Pb4MgSeS4 (I4/m)

This crystal was built from Pb4CdS5 (I4) by replacing Cd by Mg, then replacing 20% of the S by Se in an ordered pattern.

The geometry is from r2SCAN (VASP, 450 eV cutoff) under symmetry constraints. Single-point runs followed with the hybrid HSE06 (VASP). Values from PBEsol (VASP) follow a separate relaxation.

Computing times, on virtual CPUs of a shared Intel Xeon server
Method | k-points | One run
r2SCAN (VASP) | 5×5×5 | 5.4 min on 2 CPUs
PBEsol (VASP) | 5×5×5 | 3.4 min on 1 CPU
HSE06 (VASP) | 3×3×3 | 3.5 min on 16 CPUs
One run is the wall time to compute the 10-atom cell from scratch, at fixed geometry with those k-points, plus any analysis of its bands, orbitals and charges, which differs between methods.

Spin-orbit coupling is left out of the properties listed below, though the crystal holds Pb. The formation energy's elemental references include the S8 molecule.

data_Pb4MgSeS4
_symmetry_space_group_name_H-M 'I4/m'
_symmetry_Int_Tables_number 87
_cell_length_a 9.315
_cell_length_b 9.315
_cell_length_c 5.903
_cell_angle_alpha 90
_cell_angle_beta 90
_cell_angle_gamma 90
loop_
_atom_site_label
_atom_site_fract_x
_atom_site_fract_y
_atom_site_fract_z
Se1 0 0 0
S1 0.4001 0.2339 0
Mg1 0 0 0.5
Pb1 0.1077 0.3025 0

At 0 K, the machine-learned potential PET-MAD-S 1.6 finds no imaginary vibration in a supercell of 80 atoms. Its r2SCAN energy of mixing from Pb4MgS5 and Pb4MgSe5 in the I4 structure is +4 meV/atom.

Property | r2SCAN | HSE06 | PBEsol
Band gap (eV) | 1.40 | 1.64 | 0.90
Formation energy (eV/atom) | −0.830 | n/a | −0.691
Volume per atom (Å³) | 25.61 | n/a | 24.72
Harmonic-mean electron mass (m_e) | 0.253 | n/a | 0.211
Harmonic-mean hole mass (m_e) | n/a | n/a | 0.32

In r2SCAN the gap is indirect; the valence edge is mainly S p and Pb s; the conduction edge is mainly Pb p.